Relaxed structures: VNb2TaC4

In VNb2TaC4, one C atom in 16 (next to 3 Nb and 3 Ta) was replaced by B, N or Ge. All runs used one cell of 32 atoms, in which the atoms and the lattice relaxed.

VNb2TaC4 (R-3m), relaxed in PBEsol:
{"group": "R-3m", "cell": {"a": 3.101, "c": 30.112}, "sites": [["C", "6c", 0, 0, 0.129], ["C", "6c", 0, 0, 0.3761], ["Nb", "6c", 0, 0, 0.247], ["Ta", "3a", 0, 0, 0], ["V", "3b", 0, 0, 0.5]]}

VNb2TaC4 (R-3m), relaxed in r2SCAN+SOC:
{"group": "R-3m", "cell": {"a": 3.12, "c": 30.327}, "sites": [["C", "6c", 0, 0, 0.1288], ["C", "6c", 0, 0, 0.3758], ["Nb", "6c", 0, 0, 0.2471], ["Ta", "3a", 0, 0, 0], ["V", "3b", 0, 0, 0.5]]}

VNb2TaC4 (R-3m), relaxed in HSE06:
{"group": "R-3m", "cell": {"a": 3.101, "c": 30.145}, "sites": [["C", "6c", 0, 0, 0.1291], ["C", "6c", 0, 0, 0.3762], ["Nb", "6c", 0, 0, 0.2469], ["Ta", "3a", 0, 0, 0], ["V", "3b", 0, 0, 0.5]]}

B substituting for C (next to 3 Nb and 3 Ta) in VNb2TaC4 (R-3m), 1 in 16, relaxed in r2SCAN:
{"group": "R3m", "cell": {"a": 6.253, "c": 30.394}, "sites": [["B", "3a", 0, 0, 0.8764], ["C", "3a", 0, 0, 0.1238], ["C", "3a", 0, 0, 0.3717], ["C", "3a", 0, 0, 0.6297], ["C", "9b", 0.1671, 0.3341, 0.4574], ["C", "9b", 0.1671, 0.3343, 0.2091], ["C", "9b", 0.1674, 0.3349, 0.9619], ["C", "9b", 0.1676, 0.3352, 0.7045], ["Nb", "3a", 0, 0, 0.2515], ["Nb", "3a", 0, 0, 0.7451], ["Nb", "9b", 0.0004, 0.5002, 0.2537], ["Nb", "9b", 0.169, 0.3379, 0.0806], ["Ta", "3a", 0, 0, 0.5006], ["Ta", "9b", 0.1667, 0.3333, 0.8328], ["V", "3a", 0, 0, 0.0021], ["V", "9b", 0.0184, 0.5092, 0.9996]]}

B substituting for C (next to 3 Nb and 3 Ta) in VNb2TaC4 (R-3m), 1 in 16, relaxed in r2SCAN+SOC:
{"group": "R3m", "cell": {"a": 6.252, "c": 30.395}, "sites": [["B", "3a", 0, 0, 0.1236], ["C", "3a", 0, 0, 0.3703], ["C", "3a", 0, 0, 0.6283], ["C", "3a", 0, 0, 0.8762], ["C", "9b", 0.0008, 0.5004, 0.8759], ["C", "9b", 0.0009, 0.5005, 0.1243], ["C", "9b", 0.0016, 0.5008, 0.3714], ["C", "9b", 0.0019, 0.501, 0.6289], ["Nb", "3a", 0, 0, 0.2549], ["Nb", "3a", 0, 0, 0.7486], ["Nb", "9b", 0.0047, 0.5024, 0.2527], ["Nb", "9b", 0.1668, 0.3337, 0.0796], ["Ta", "3a", 0, 0, 0.4993], ["Ta", "9b", 0.1667, 0.3334, 0.8338], ["V", "3a", 0, 0, 0.9979], ["V", "9b", 0.1759, 0.3518, 0.3337]]}

B substituting for C (next to 3 Nb and 3 Ta) in VNb2TaC4 (R-3m), 1 in 16, relaxed in HSE06:
{"group": "R3m", "cell": {"a": 6.217, "c": 30.213}, "sites": [["B", "3a", 0, 0, 0.1233], ["C", "3a", 0, 0, 0.3699], ["C", "3a", 0, 0, 0.6282], ["C", "3a", 0, 0, 0.8765], ["C", "9b", 0.0012, 0.5006, 0.8763], ["C", "9b", 0.0013, 0.5007, 0.1239], ["C", "9b", 0.0021, 0.501, 0.3712], ["C", "9b", 0.0023, 0.5012, 0.6293], ["Nb", "3a", 0, 0, 0.2555], ["Nb", "3a", 0, 0, 0.7489], ["Nb", "9b", 0.0053, 0.5026, 0.2529], ["Nb", "9b", 0.1671, 0.3342, 0.0793], ["Ta", "3a", 0, 0, 0.4991], ["Ta", "9b", 0.0002, 0.5001, 0.5005], ["V", "3a", 0, 0, 0.9973], ["V", "9b", 0.1782, 0.3563, 0.3337]]}

N substituting for C (next to 3 Nb and 3 Ta) in VNb2TaC4 (R-3m), 1 in 16, relaxed in r2SCAN:
{"group": "R3m", "cell": {"a": 6.234, "c": 30.332}, "sites": [["C", "3a", 0, 0, 0.1241], ["C", "3a", 0, 0, 0.3712], ["C", "3a", 0, 0, 0.6289], ["C", "9b", 0.0007, 0.5003, 0.8758], ["C", "9b", 0.0011, 0.5005, 0.6287], ["C", "9b", 0.1668, 0.3336, 0.7048], ["C", "9b", 0.167, 0.3339, 0.4577], ["N", "3a", 0, 0, 0.8753], ["Nb", "3a", 0, 0, 0.2533], ["Nb", "3a", 0, 0, 0.7475], ["Nb", "9b", 0.0021, 0.501, 0.7478], ["Nb", "9b", 0.0088, 0.5044, 0.2537], ["Ta", "3a", 0, 0, 0.5], ["Ta", "9b", 0.1695, 0.3391, 0.8326], ["V", "3a", 0, 0, 0.9992], ["V", "9b", 0.1707, 0.3414, 0.3324]]}

N substituting for C (next to 3 Nb and 3 Ta) in VNb2TaC4 (R-3m), 1 in 16, relaxed in PBEsol:
{"group": "R3m", "cell": {"a": 6.196, "c": 30.116}, "sites": [["C", "3a", 0, 0, 0.371], ["C", "3a", 0, 0, 0.6291], ["C", "3a", 0, 0, 0.8761], ["C", "9b", 0.0005, 0.5003, 0.8759], ["C", "9b", 0.0006, 0.5003, 0.6288], ["C", "9b", 0.1668, 0.3337, 0.4573], ["C", "9b", 0.1669, 0.3338, 0.7043], ["N", "3a", 0, 0, 0.1244], ["Nb", "3a", 0, 0, 0.2529], ["Nb", "3a", 0, 0, 0.747], ["Nb", "9b", 0.1674, 0.3348, 0.5857], ["Nb", "9b", 0.1697, 0.3395, 0.0796], ["Ta", "3a", 0, 0, 0.4998], ["Ta", "9b", 0.0044, 0.5022, 0.5006], ["V", "3a", 0, 0, 0.0004], ["V", "9b", 0.0047, 0.5023, 0.0008]]}

N substituting for C (next to 3 Nb and 3 Ta) in VNb2TaC4 (R-3m), 1 in 16, relaxed in r2SCAN+SOC:
{"group": "R3m", "cell": {"a": 6.234, "c": 30.339}, "sites": [["C", "3a", 0, 0, 0.1241], ["C", "3a", 0, 0, 0.3712], ["C", "3a", 0, 0, 0.6289], ["C", "9b", 0.0007, 0.5004, 0.8757], ["C", "9b", 0.0011, 0.5006, 0.6287], ["C", "9b", 0.1668, 0.3336, 0.7048], ["C", "9b", 0.1669, 0.3339, 0.4578], ["N", "3a", 0, 0, 0.8753], ["Nb", "3a", 0, 0, 0.2533], ["Nb", "3a", 0, 0, 0.7475], ["Nb", "9b", 0.0019, 0.501, 0.7478], ["Nb", "9b", 0.0087, 0.5044, 0.2537], ["Ta", "3a", 0, 0, 0.5], ["Ta", "9b", 0.1695, 0.3391, 0.8325], ["V", "3a", 0, 0, 0.9991], ["V", "9b", 0.1707, 0.3415, 0.3324]]}

N substituting for C (next to 3 Nb and 3 Ta) in VNb2TaC4 (R-3m), 1 in 16, relaxed in HSE06:
{"group": "R3m", "cell": {"a": 6.197, "c": 30.163}, "sites": [["C", "3a", 0, 0, 0.371], ["C", "3a", 0, 0, 0.6291], ["C", "3a", 0, 0, 0.8763], ["C", "9b", 0, 0.5, 0.876], ["C", "9b", 0.1668, 0.3336, 0.9621], ["C", "9b", 0.1673, 0.3347, 0.4573], ["C", "9b", 0.1675, 0.3349, 0.7042], ["N", "3a", 0, 0, 0.1242], ["Nb", "3a", 0, 0, 0.2521], ["Nb", "3a", 0, 0, 0.7458], ["Nb", "9b", 0.1678, 0.3356, 0.5857], ["Nb", "9b", 0.1716, 0.3431, 0.0796], ["Ta", "3a", 0, 0, 0.5003], ["Ta", "9b", 0.0055, 0.5027, 0.5008], ["V", "3a", 0, 0, 0.0017], ["V", "9b", 0.0147, 0.5074, 0.0009]]}

Ge substituting for C (next to 3 Nb and 3 Ta) in VNb2TaC4 (R-3m), 1 in 16, relaxed in r2SCAN:
{"group": "R3m", "cell": {"a": 6.314, "c": 30.797}, "sites": [["C", "3a", 0, 0, 0.366], ["C", "3a", 0, 0, 0.6283], ["C", "3a", 0, 0, 0.8795], ["C", "9b", 0.0005, 0.5002, 0.8769], ["C", "9b", 0.0012, 0.5006, 0.1247], ["C", "9b", 0.0035, 0.5018, 0.6285], ["C", "9b", 0.0037, 0.5018, 0.3708], ["Ge", "3a", 0, 0, 0.1228], ["Nb", "3a", 0, 0, 0.257], ["Nb", "3a", 0, 0, 0.7507], ["Nb", "9b", 0.0035, 0.5018, 0.2526], ["Nb", "9b", 0.1765, 0.353, 0.0744], ["Ta", "3a", 0, 0, 0.4976], ["Ta", "9b", 0.0181, 0.509, 0.5053], ["V", "3a", 0, 0, 0.9961], ["V", "9b", 0.1768, 0.3536, 0.3343]]}

Ge substituting for C (next to 3 Nb and 3 Ta) in VNb2TaC4 (R-3m), 1 in 16, relaxed in PBEsol:
{"group": "R3m", "cell": {"a": 6.271, "c": 30.562}, "sites": [["C", "3a", 0, 0, 0.3655], ["C", "3a", 0, 0, 0.6286], ["C", "3a", 0, 0, 0.8799], ["C", "9b", 0.001, 0.5005, 0.1244], ["C", "9b", 0.0023, 0.5011, 0.6288], ["C", "9b", 0.0025, 0.5012, 0.3706], ["C", "9b", 0.1667, 0.3333, 0.2104], ["Ge", "3a", 0, 0, 0.1225], ["Nb", "3a", 0, 0, 0.2555], ["Nb", "3a", 0, 0, 0.7491], ["Nb", "9b", 0.0024, 0.5012, 0.253], ["Nb", "9b", 0.1778, 0.3557, 0.0747], ["Ta", "3a", 0, 0, 0.4987], ["Ta", "9b", 0.0191, 0.5096, 0.5051], ["V", "3a", 0, 0, 0.9978], ["V", "9b", 0.1738, 0.3475, 0.3339]]}

Ge substituting for C (next to 3 Nb and 3 Ta) in VNb2TaC4 (R-3m), 1 in 16, relaxed in r2SCAN+SOC:
{"group": "R3m", "cell": {"a": 6.314, "c": 30.797}, "sites": [["C", "3a", 0, 0, 0.366], ["C", "3a", 0, 0, 0.6283], ["C", "3a", 0, 0, 0.8794], ["C", "9b", 0.0006, 0.5003, 0.8769], ["C", "9b", 0.0012, 0.5006, 0.1247], ["C", "9b", 0.0036, 0.5018, 0.6285], ["C", "9b", 0.0037, 0.5019, 0.3708], ["Ge", "3a", 0, 0, 0.1228], ["Nb", "3a", 0, 0, 0.257], ["Nb", "3a", 0, 0, 0.7507], ["Nb", "9b", 0.0037, 0.5018, 0.2525], ["Nb", "9b", 0.1764, 0.3529, 0.0743], ["Ta", "3a", 0, 0, 0.4976], ["Ta", "9b", 0.0181, 0.5091, 0.5053], ["V", "3a", 0, 0, 0.9961], ["V", "9b", 0.1769, 0.3538, 0.3343]]}

Ge substituting for C (next to 3 Nb and 3 Ta) in VNb2TaC4 (R-3m), 1 in 16, relaxed in HSE06:
{"group": "R3m", "cell": {"a": 6.28, "c": 30.61}, "sites": [["C", "3a", 0, 0, 0.3654], ["C", "3a", 0, 0, 0.628], ["C", "3a", 0, 0, 0.8799], ["C", "9b", 0.0011, 0.5005, 0.8772], ["C", "9b", 0.0018, 0.5009, 0.1242], ["C", "9b", 0.004, 0.502, 0.629], ["C", "9b", 0.0042, 0.5021, 0.3706], ["Ge", "3a", 0, 0, 0.1226], ["Nb", "3a", 0, 0, 0.2576], ["Nb", "3a", 0, 0, 0.7509], ["Nb", "9b", 0.0031, 0.5015, 0.2526], ["Nb", "9b", 0.1759, 0.3517, 0.0739], ["Ta", "3a", 0, 0, 0.4975], ["Ta", "9b", 0.0186, 0.5093, 0.5054], ["V", "3a", 0, 0, 0.9957], ["V", "9b", 0.1802, 0.3604, 0.3345]]}
